Orthorhombic AuInS2 from first principles

This crystal was built from AgInS2 (Pmn21) by replacing Ag by Au.

We optimised the atoms and lattice with plane-wave r2SCAN in our DFT code, keeping the symmetry. For comparison we relaxed it with PBEsol (our DFT code), the machine-learned potential PET-OMAD-S and r2SCAN+D3(BJ)-ATM (our DFT code).

Computing times, on virtual CPUs of a shared AMD EPYC server
Method | k-points | One run
r2SCAN (our DFT code) | 9×5×6 | 2.8 min on 1 CPU
PBEsol (our DFT code) | 9×5×6 | 78 s on 1 CPU
r2SCAN-L (VASP) | 9×5×6 | not given
r2SCAN+D3(BJ)-ATM (our DFT code) | 9×5×6 | 77 s on 1 CPU
HSEsol (our DFT code) | 5×3×4 | 82 s on 2 CPUs
HSE06 (our DFT code) | 9×5×6 | 98 s on 8 CPUs
PET-OMAD-S | n/a | under 1 s on 1 CPU
One run is the wall time to compute the 8-atom cell from scratch, at fixed geometry with those k-points, plus any analysis of its bands, orbitals and charges, which differs between methods.

A machine-learned potential finds that this structure, once disturbed, distorts and gains at least 56 meV per atom. The formation energy's elemental references include the S8 molecule.

data_AuInS2
_symmetry_space_group_name_H-M 'Pmn21'
_symmetry_Int_Tables_number 31
_cell_length_a 4.067
_cell_length_b 8.693
_cell_length_c 5.733
_cell_angle_alpha 90
_cell_angle_beta 90
_cell_angle_gamma 90
loop_
_atom_site_label
_atom_site_fract_x
_atom_site_fract_y
_atom_site_fract_z
S1 0 0.3815 0.7191
S2 0 0.8621 0.7216
Au1 0 0.0422 0.028
In1 0 0.6272 0.9567

In has 4 S at 2.45 to 2.53 Å; Au has 3 S at 2.35 to 2.46 Å.

Property | Method and value
Formation energy (eV/atom) | r2SCAN gives −0.388, PBEsol gives −0.264, PET-OMAD-S gives −0.245, r2SCAN+D3(BJ)-ATM gives −0.415
Volume per atom (Å³) | r2SCAN gives 25.34, PBEsol gives 24.53, PET-OMAD-S gives 24.31, r2SCAN+D3(BJ)-ATM gives 24.68
Highest TO phonon at Γ (cm⁻¹) | PBEsol gives 333, PET-OMAD-S gives 331

It has no band gap in r2SCAN. It has none in HSE06 either.

At 0 K, PBEsol finds it unstable, with imaginary vibration at the zone centre (down to 31i cm⁻¹).